Relaxed structures: PbSnO2

A uniaxial stress strained a sheet of PbSnO2 in its plane, at right angles to a shortest lattice vector. Positive strain is tensile. The atoms and the rest of the lattice relaxed, so that the only stress is the imposed one.

A sheet of PbSnO2, +0.5% uniaxial strain in its plane, at right angles to a shortest lattice vector, relaxed in PBE (GPAW):
8
Lattice="0 4.1374 0 -7.4344 0 0 0 0 15.4488" pbc="T T F"
Pb -0.947 3.103 6.493
Sn -4.624 3.103 6.588
O -4.577 1.034 7.576
O -1.002 1.034 7.644
O -6.432 3.103 7.805
O -2.857 3.103 7.873
Sn -2.81 1.034 8.861
Pb -6.487 1.034 8.955

A sheet of PbSnO2, +1% uniaxial strain in its plane, at right angles to a shortest lattice vector, relaxed in PBE (GPAW):
8
Lattice="0 4.1203 0 -7.4714 0 0 0 0 15.4488" pbc="T T F"
Pb -0.952 3.09 6.493
Sn -4.647 3.09 6.587
O -4.6 1.03 7.585
O -1.006 1.03 7.653
O -6.465 3.09 7.796
O -2.871 3.09 7.864
Sn -2.824 1.03 8.862
Pb -6.519 1.03 8.955

A sheet of PbSnO2, +2% uniaxial strain in its plane, at right angles to a shortest lattice vector, relaxed in PBE (GPAW):
8
Lattice="0 4.0861 0 -7.5453 0 0 0 0 15.4488" pbc="T T F"
Pb -0.961 3.065 6.493
Sn -4.694 3.065 6.585
O -4.647 1.022 7.604
O -1.015 1.022 7.671
O -6.53 3.065 7.777
O -2.898 3.065 7.844
Sn -2.851 1.022 8.864
Pb -6.584 1.022 8.955

A sheet of PbSnO2, +2% uniaxial strain in its plane, at right angles to a shortest lattice vector, other dimensions held, relaxed in PBE (GPAW):
8
Lattice="0 4.1532 0 -7.5453 0 0 0 0 15.4488" pbc="T T F"
Pb -0.964 3.115 6.509
Sn -4.692 3.115 6.595
O -4.644 1.038 7.588
O -1.019 1.038 7.657
O -6.526 3.115 7.791
O -2.902 3.115 7.861
Pb -6.581 1.038 8.94
Sn -2.854 1.038 8.853
